Orthorhombic WMoGeSi from first principles

This crystal was built from WMoCSi (Pmm2; itself made from WMoC2 by substitution) by replacing C by Ge.

How was it computed?
Structure relaxed by r2SCAN in our DFT code. Relaxed separately: PBEsol (our DFT code).

Computing times, on virtual CPUs of a shared Intel Xeon (Granite Rapids) server
Method | k-points | One run
r2SCAN (our DFT code) | 12×12×6 | 2.7 min on 1 CPU
r2SCAN (VASP) | 12×12×6 | not given
PBEsol (our DFT code) | 12×12×6 | 77 s on 1 CPU
r2SCAN+SOC (our DFT code) | 12×12×6 | 1.9 min on 6 CPUs
One run is the wall time to compute the 4-atom cell from scratch, at fixed geometry with those k-points, plus any analysis of its bands, orbitals and charges, which differs between methods.

The cell's proportions changed by 28% as it relaxed. The plasma energy is the unscreened one, from the bands' slopes on the Fermi surface, which was sampled on a fine grid of its own, and not on the k-mesh. It is not the plasmon's energy, which is shifted by transitions between bands. Among metals that have been measured, Drude fits to optical data mostly come within 10% of such values for simple and noble metals. They are up to about 40% lower for transition metals and their compounds, and lower still for strongly correlated ones. The mean over directions is a root mean square. Spin-orbit coupling can matter with W: in tests on metals with 5d elements, it lowered the plasma energy by 5% typically and 17% at most. The product ρλ of resistivity and mean free path follows from the Fermi surface alone, which was sampled on a fine grid of its own, and not on the k-mesh. It assumes one mean free path λ for all electrons, and gives neither ρ nor λ by itself. The smaller it is, the less resistivity a thin film's or wire's surfaces add. As a guide to real films it is rough: among metals that have been measured, fits to resistivity against thickness match it for some, and are larger for most, at times tenfold. The mean over directions is a harmonic one. Spin-orbit coupling can matter with W: in tests on W and Pt, it raised ρλ by 10 to 25%.

Where are the atoms?
The crystal is orthorhombic (Pmm2). Its primitive cell in fractional coordinates:
a, b, c = 3.514, 3.171, 5.505 Å; α, β, γ = 90°, 90°, 90°
Ge 0 0.5 0.4977
Si 0 0 0.0019
Mo 0.5 0.5 0.159
W 0.5 0 0.6747

What is known of its stability?
At 0 K, PBEsol finds no imaginary vibration in a supercell of 72 atoms.

What does the calculation predict?
Property | Method and value
Formation energy (eV/atom) | r2SCAN gives −0.013, PBEsol gives −0.109
Volume per atom (Å³) | r2SCAN gives 15.34, PBEsol gives 15.10
Drude plasma energy (mean over directions), in eV | r2SCAN gives 3.49, PBEsol gives 3.42
Resistivity times mean free path, ρλ (mean over directions), in 10⁻¹⁶ Ω m² | r2SCAN gives 19.6, PBEsol gives 19.4

It has no band gap in r2SCAN, and the states at the Fermi level are mainly Mo d and W d. Local-orbital vdW-DF2 in the program SIESTA disagrees on the volume per atom, giving 16.80 Å³. The machine-learned potential SevenNet-0 has no result, as it relaxes the crystal to another structure.